Crystal record: Sc5Bi (Cmmm)

The starting structure is a calculated one from the Alexandria database (agm001193672).

The geometry is from r2SCAN (our DFT code, 500 eV cutoff) under symmetry constraints. Single-point runs followed with the hybrid HSE06 (our DFT code). Values from PBEsol (our DFT code) and the machine-learned potential MACE-MPA-0 follow a separate relaxation.

Computing times, on virtual CPUs of a shared AMD EPYC server
Method | k-points | One run
r2SCAN (our DFT code) | 8×8×8 | 89 s on 1 CPU
r2SCAN (VASP) | 8×8×8 | not given
PBEsol (our DFT code) | 8×8×8 | 56 s on 1 CPU
MGGAC (VASP) | 8×8×8 | not given
r2SCAN+SOC (our DFT code) | 8×8×8 | 1.8 min on 2 CPUs
HSE06 (our DFT code) | 8×8×8 | 57 s on 8 CPUs
HISS (our DFT code) | 8×8×8 | 73 s on 8 CPUs
MACE-MPA-0 | n/a | under 1 s on 1 CPU
One run is the wall time to compute the 6-atom cell from scratch, at fixed geometry with those k-points, plus any analysis of its bands, orbitals and charges, which differs between methods.

HSE06 tends to make a metal's bands too wide and its moments too large, so a GGA is often nearer to measurement. The density of states is a broadened average over interpolated bands, and can be 20% or more from the value at the Fermi level itself.

data_Sc5Bi
_symmetry_space_group_name_H-M 'Cmmm'
_symmetry_Int_Tables_number 65
_cell_length_a 4.452
_cell_length_b 14.398
_cell_length_c 4.539
_cell_angle_alpha 90
_cell_angle_beta 90
_cell_angle_gamma 90
loop_
_atom_site_label
_atom_site_fract_x
_atom_site_fract_y
_atom_site_fract_z
Sc1 0 0 0
Sc2 0 0.326 0
Sc3 0 0.1656 0.5
Bi1 0 0.5 0.5

Property | Method and value
Formation energy (eV/atom) | r2SCAN gives −0.258, PBEsol gives −0.256, MACE-MPA-0 gives −0.227
Volume per atom (Å³) | r2SCAN gives 24.25, PBEsol gives 23.25, MACE-MPA-0 gives 24.26
Bulk modulus (GPa) | PBEsol gives 62, MACE-MPA-0 gives 55
Density of states at E_F (states/eV per atom) | r2SCAN gives 1.53, HSE06 gives 1.07, PBEsol gives 1.56
Shear modulus (GPa) | PBEsol gives 30, MACE-MPA-0 gives 28
Debye temperature from elasticity (K) | PBEsol gives 279, MACE-MPA-0 gives 272
Highest phonon at Γ (cm⁻¹) | PBEsol gives 216, MACE-MPA-0 gives 203

It has no band gap in r2SCAN, and the states at the Fermi level are mainly Sc d. It has none in HSE06 or HISS either.

At 0 K, PBEsol finds no imaginary vibration at the zone centre.